Relaxed structures: Au6GaAlH12

Hydrostatic pressure was applied to Au6GaAlH12. The atoms and the lattice relaxed at each pressure.

Au6GaAlH12 (R-3m), unstable to distortion according to a learned potential, relaxed in rev-vdW-DF2 (Quantum ESPRESSO):
{"group": "R-3m", "cell": {"a": 6.89, "c": 20.569}, "sites": [["Al", "3a", 0, 0, 0], ["Au", "6c", 0, 0, 0.1133], ["Au", "6c", 0, 0, 0.2501], ["Au", "6c", 0, 0, 0.3853], ["Ga", "3b", 0, 0, 0.5], ["H", "18h", 0.1067, 0.5534, 0.3688], ["H", "18h", 0.107, 0.5535, 0.8694]]}

Au6GaAlH12 (R-3m), at 1 GPa, relaxed in rev-vdW-DF2 (Quantum ESPRESSO):
{"group": "R-3m", "cell": {"a": 6.659, "c": 20.532}, "sites": [["Al", "3a", 0, 0, 0], ["Au", "6c", 0, 0, 0.1136], ["Au", "6c", 0, 0, 0.2501], ["Au", "6c", 0, 0, 0.3851], ["Ga", "3b", 0, 0, 0.5], ["H", "18h", 0.0989, 0.5495, 0.3684], ["H", "18h", 0.0995, 0.5498, 0.8689]]}

Au6GaAlH12 (R-3m), at 2 GPa, relaxed in rev-vdW-DF2 (Quantum ESPRESSO):
{"group": "R-3m", "cell": {"a": 6.516, "c": 20.497}, "sites": [["Al", "3a", 0, 0, 0], ["Au", "6c", 0, 0, 0.1138], ["Au", "6c", 0, 0, 0.2501], ["Au", "6c", 0, 0, 0.385], ["Ga", "3b", 0, 0, 0.5], ["H", "18h", 0.094, 0.547, 0.368], ["H", "18h", 0.0949, 0.5474, 0.8685]]}

Au6GaAlH12 (R-3m), at 3 GPa, relaxed in rev-vdW-DF2 (Quantum ESPRESSO):
{"group": "R-3m", "cell": {"a": 6.386, "c": 20.461}, "sites": [["Al", "3a", 0, 0, 0], ["Au", "6c", 0, 0, 0.1141], ["Au", "6c", 0, 0, 0.2502], ["Au", "6c", 0, 0, 0.3848], ["Ga", "3b", 0, 0, 0.5], ["H", "18h", 0.0889, 0.5445, 0.3675], ["H", "18h", 0.0901, 0.5451, 0.868]]}
